Relaxed structures: NbMoRuC

Films of NbMoRuC with (11-20) faces were cut to different thicknesses. Each has the bulk's composition, and bare surfaces. The in-plane lattice was held at the bulk's, and all atoms relaxed.

NbMoRuC (P-6m2), relaxed in r2SCAN+D3(BJ)-ATM:
{"group": "P-6m2", "cell": {"a": 3.018, "c": 13.41}, "sites": [["C", "2g", 0, 0, 0.2536], ["Mo", "2i", "2/3", "1/3", 0.3413], ["Nb", "2h", "1/3", "2/3", 0.1589], ["Ru", "1d", "1/3", "2/3", 0.5], ["Ru", "1e", "2/3", "1/3", 0]]}

The (11-20) surface of NbMoRuC (P-6m2), 4.5 Å film, relaxed in r2SCAN:
24
Lattice="13.4358 0 0 0 5.2402 0 0 0 16.0025" pbc="T T F"
Nb 2.061 0.988 6.493
Nb 11.375 0.988 6.493
C 3.3 2.668 6.479
C 10.136 2.668 6.479
Ru 0 4.605 6.678
Ru 6.718 0.514 6.811
Mo 4.63 4.275 6.797
Mo 8.806 4.275 6.797
C 3.239 0.096 8.001
C 10.197 0.096 8.001
Ru 0 1.679 8.001
Mo 4.417 1.823 8.001
Mo 9.018 1.823 8.001
Ru 6.718 3.008 8.001
Nb 1.986 3.577 8.001
Nb 11.45 3.577 8.001
Ru 6.718 0.514 9.191
Mo 4.63 4.275 9.206
Mo 8.806 4.275 9.206
Ru 0 4.605 9.325
Nb 2.061 0.988 9.509
Nb 11.375 0.988 9.509
C 3.3 2.668 9.523
C 10.136 2.668 9.523

The (11-20) surface of NbMoRuC (P-6m2), 4.5 Å film, relaxed in PBEsol:
24
Lattice="13.3843 0 0 0 5.2011 0 0 0 16.0025" pbc="T T F"
Nb 2.074 0.967 6.517
Nb 11.31 0.967 6.517
C 3.309 2.649 6.474
C 10.075 2.649 6.474
Ru 0 4.56 6.697
Ru 6.692 0.534 6.816
Mo 4.599 4.248 6.776
Mo 8.785 4.248 6.776
C 3.263 0.081 8.001
C 10.121 0.081 8.001
Ru 0 1.662 8.001
Mo 4.427 1.806 8.001
Mo 8.957 1.806 8.001
Ru 6.692 3.056 8.001
Nb 1.999 3.54 8.001
Nb 11.385 3.54 8.001
Ru 6.692 0.534 9.187
Mo 4.599 4.248 9.227
Mo 8.785 4.248 9.227
Ru 0 4.56 9.305
Nb 2.074 0.967 9.485
Nb 11.31 0.967 9.485
C 3.309 2.649 9.529
C 10.075 2.649 9.529

The (11-20) surface of NbMoRuC (P-6m2), 4.5 Å film, relaxed in r2SCAN+D3(BJ)-ATM:
24
Lattice="13.407 0 0 0 5.2283 0 0 0 16.0025" pbc="T T F"
Nb 2.059 0.983 6.492
Nb 11.348 0.983 6.492
C 3.294 2.663 6.477
C 10.113 2.663 6.477
Ru 0 4.588 6.675
Ru 6.703 0.52 6.809
Mo 4.62 4.268 6.794
Mo 8.787 4.268 6.794
C 3.233 0.095 8.001
C 10.174 0.095 8.001
Ru 0 1.671 8.001
Mo 4.412 1.818 8.001
Mo 8.995 1.818 8.001
Ru 6.703 3.011 8.001
Nb 1.981 3.567 8.001
Nb 11.426 3.567 8.001
Ru 6.703 0.52 9.193
Mo 4.62 4.268 9.209
Mo 8.787 4.268 9.209
Ru 0 4.588 9.328
Nb 2.059 0.983 9.511
Nb 11.348 0.983 9.511
C 3.294 2.663 9.526
C 10.113 2.663 9.526

The (11-20) surface of NbMoRuC (P-6m2), 6.0 Å film, relaxed in r2SCAN:
32
Lattice="13.4358 0 0 0 5.2402 0 0 0 17.5038" pbc="T T F"
C 3.353 2.655 6.308
C 10.083 2.655 6.308
Nb 2.051 1.027 6.53
Nb 11.385 1.027 6.53
Mo 4.602 4.196 6.755
Mo 8.834 4.196 6.755
Ru 0 4.528 6.842
Ru 6.718 0.66 7.236
Mo 4.48 1.773 7.867
Mo 8.955 1.773 7.867
Ru 6.718 3.34 7.85
Nb 2.095 3.512 7.918
Nb 11.341 3.512 7.918
C 3.335 0.034 7.958
C 10.101 0.034 7.958
Ru 0 1.76 7.957
C 3.335 2.654 9.545
C 10.101 2.654 9.545
Ru 0 4.38 9.546
Nb 2.095 0.892 9.586
Nb 11.341 0.892 9.586
Mo 4.48 4.393 9.637
Mo 8.955 4.393 9.637
Ru 6.718 0.719 9.654
Ru 6.718 3.281 10.268
Mo 4.602 1.575 10.749
Mo 8.834 1.575 10.749
Ru 0 1.908 10.662
Nb 2.051 3.647 10.974
Nb 11.385 3.647 10.974
C 3.353 0.035 11.196
C 10.083 0.035 11.196

The (11-20) surface of NbMoRuC (P-6m2), 6.0 Å film, relaxed in PBEsol:
32
Lattice="13.3843 0 0 0 5.2011 0 0 0 17.5038" pbc="T T F"
C 3.357 2.633 6.351
C 10.027 2.633 6.351
Nb 2.058 0.997 6.549
Nb 11.326 0.997 6.549
Mo 4.604 4.183 6.766
Mo 8.78 4.183 6.766
Ru 0 4.505 6.872
Ru 6.692 0.654 7.146
Mo 4.474 1.752 7.895
Mo 8.91 1.752 7.895
Ru 6.692 3.33 7.904
Nb 2.095 3.487 7.928
Nb 11.289 3.487 7.928
C 3.329 0.029 7.977
C 10.055 0.029 7.977
Ru 0 1.759 7.959
C 3.329 2.63 9.527
C 10.055 2.63 9.527
Ru 0 4.359 9.545
Ru 6.692 0.73 9.6
Nb 2.095 0.886 9.576
Nb 11.289 0.886 9.576
Mo 4.474 4.352 9.609
Mo 8.91 4.352 9.609
Ru 6.692 3.255 10.358
Ru 0 1.905 10.632
Mo 4.604 1.582 10.738
Mo 8.78 1.582 10.738
Nb 2.058 3.597 10.955
Nb 11.326 3.597 10.955
C 3.357 0.033 11.153
C 10.027 0.033 11.153

The (11-20) surface of NbMoRuC (P-6m2), 6.0 Å film, relaxed in r2SCAN+D3(BJ)-ATM:
32
Lattice="13.407 0 0 0 5.2283 0 0 0 17.5038" pbc="T T F"
C 3.345 2.649 6.31
C 10.062 2.649 6.31
Nb 2.045 1.021 6.53
Nb 11.362 1.021 6.53
Mo 4.596 4.188 6.757
Mo 8.811 4.188 6.757
Ru 0 4.515 6.837
Ru 6.703 0.663 7.219
Mo 4.472 1.77 7.87
Mo 8.935 1.77 7.87
Ru 6.703 3.337 7.861
Nb 2.088 3.504 7.92
Nb 11.319 3.504 7.92
C 3.327 0.033 7.961
C 10.08 0.033 7.961
Ru 0 1.753 7.959
C 3.327 2.647 9.543
C 10.08 2.647 9.543
Ru 0 4.367 9.545
Ru 6.703 0.723 9.643
Nb 2.088 0.89 9.584
Nb 11.319 0.89 9.584
Mo 4.472 4.384 9.634
Mo 8.935 4.384 9.634
Ru 6.703 3.277 10.285
Mo 4.596 1.574 10.747
Mo 8.811 1.574 10.747
Ru 0 1.901 10.667
Nb 2.045 3.635 10.974
Nb 11.362 3.635 10.974
C 3.345 0.035 11.194
C 10.062 0.035 11.194

The (11-20) surface of NbMoRuC (P-6m2), 7.5 Å film, relaxed in r2SCAN:
40
Lattice="13.4358 0 0 0 5.2402 0 0 0 19.005" pbc="T T F"
C 3.484 2.617 6.363
C 9.952 2.617 6.363
Nb 2.029 1.067 6.53
Nb 11.407 1.067 6.53
Ru 6.718 0.909 6.815
Mo 4.803 4.128 6.78
Mo 8.633 4.128 6.78
Ru 0 4.407 6.808
C 3.361 0.006 7.808
C 10.075 0.006 7.808
Mo 4.574 1.678 7.942
Mo 8.862 1.678 7.942
Nb 2.112 3.53 7.889
Nb 11.324 3.53 7.889
Ru 0 1.636 8.004
Ru 6.718 3.471 8.154
Nb 2.206 0.858 9.503
Nb 11.229 0.858 9.503
Ru 6.718 1.006 9.503
C 3.38 2.651 9.503
C 10.056 2.651 9.503
Mo 4.462 4.429 9.503
Mo 8.974 4.429 9.503
Ru 0 4.493 9.503
Ru 6.718 3.471 10.851
Ru 0 1.636 11.001
Mo 4.574 1.678 11.063
Mo 8.862 1.678 11.063
Nb 2.112 3.53 11.116
Nb 11.324 3.53 11.116
C 3.361 0.006 11.197
C 10.075 0.006 11.197
Ru 6.718 0.909 12.19
Mo 4.803 4.128 12.225
Mo 8.633 4.128 12.225
Ru 0 4.407 12.197
Nb 2.029 1.067 12.475
Nb 11.407 1.067 12.475
C 3.484 2.617 12.643
C 9.952 2.617 12.643

The (11-20) surface of NbMoRuC (P-6m2), 7.5 Å film, relaxed in PBEsol:
40
Lattice="13.3843 0 0 0 5.2011 0 0 0 19.005" pbc="T T F"
C 3.465 2.603 6.394
C 9.92 2.603 6.394
Nb 2.034 1.03 6.55
Nb 11.351 1.03 6.55
Ru 6.692 0.87 6.846
Mo 4.774 4.123 6.778
Mo 8.61 4.123 6.778
Ru 0 4.405 6.833
C 3.36 0.004 7.842
C 10.025 0.004 7.842
Nb 2.109 3.499 7.906
Nb 11.275 3.499 7.906
Ru 0 1.644 8.028
Mo 4.546 1.681 7.969
Mo 8.838 1.681 7.969
Ru 6.692 3.441 8.16
Nb 2.192 0.849 9.503
Nb 11.192 0.849 9.503
Ru 6.692 0.954 9.503
C 3.361 2.629 9.503
C 10.023 2.629 9.503
Mo 4.457 4.388 9.503
Mo 8.927 4.388 9.503
Ru 0 4.456 9.503
Ru 6.692 3.441 10.845
Ru 0 1.644 10.977
Mo 4.546 1.681 11.036
Mo 8.838 1.681 11.036
Nb 2.109 3.499 11.099
Nb 11.275 3.499 11.099
C 3.36 0.004 11.163
C 10.025 0.004 11.163
Ru 6.692 0.87 12.159
Mo 4.774 4.123 12.227
Mo 8.61 4.123 12.227
Ru 0 4.405 12.172
Nb 2.034 1.03 12.455
Nb 11.351 1.03 12.455
C 3.465 2.603 12.611
C 9.92 2.603 12.611

The (11-20) surface of NbMoRuC (P-6m2), 7.5 Å film, relaxed in r2SCAN+D3(BJ)-ATM:
40
Lattice="13.407 0 0 0 5.2283 0 0 0 19.005" pbc="T T F"
C 3.476 2.611 6.363
C 9.931 2.611 6.363
Nb 2.024 1.061 6.531
Nb 11.383 1.061 6.531
Ru 6.703 0.912 6.814
Mo 4.794 4.121 6.779
Mo 8.613 4.121 6.779
Ru 0 4.401 6.808
C 3.354 0.005 7.811
C 10.053 0.005 7.811
Mo 4.564 1.675 7.947
Mo 8.843 1.675 7.947
Nb 2.106 3.52 7.894
Nb 11.301 3.52 7.894
Ru 0 1.635 8.014
Ru 6.703 3.464 8.159
Nb 2.2 0.853 9.503
Nb 11.207 0.853 9.503
Ru 6.703 1.001 9.503
C 3.372 2.644 9.503
C 10.035 2.644 9.503
Mo 4.456 4.421 9.503
Mo 8.951 4.421 9.503
Ru 0 4.474 9.503
Ru 6.703 3.464 10.846
Ru 0 1.635 10.991
Mo 4.564 1.675 11.058
Mo 8.843 1.675 11.058
Nb 2.106 3.52 11.111
Nb 11.301 3.52 11.111
C 3.354 0.005 11.194
C 10.053 0.005 11.194
Ru 6.703 0.912 12.191
Mo 4.794 4.121 12.226
Mo 8.613 4.121 12.226
Ru 0 4.401 12.197
Nb 2.024 1.061 12.474
Nb 11.383 1.061 12.474
C 3.476 2.611 12.642
C 9.931 2.611 12.642
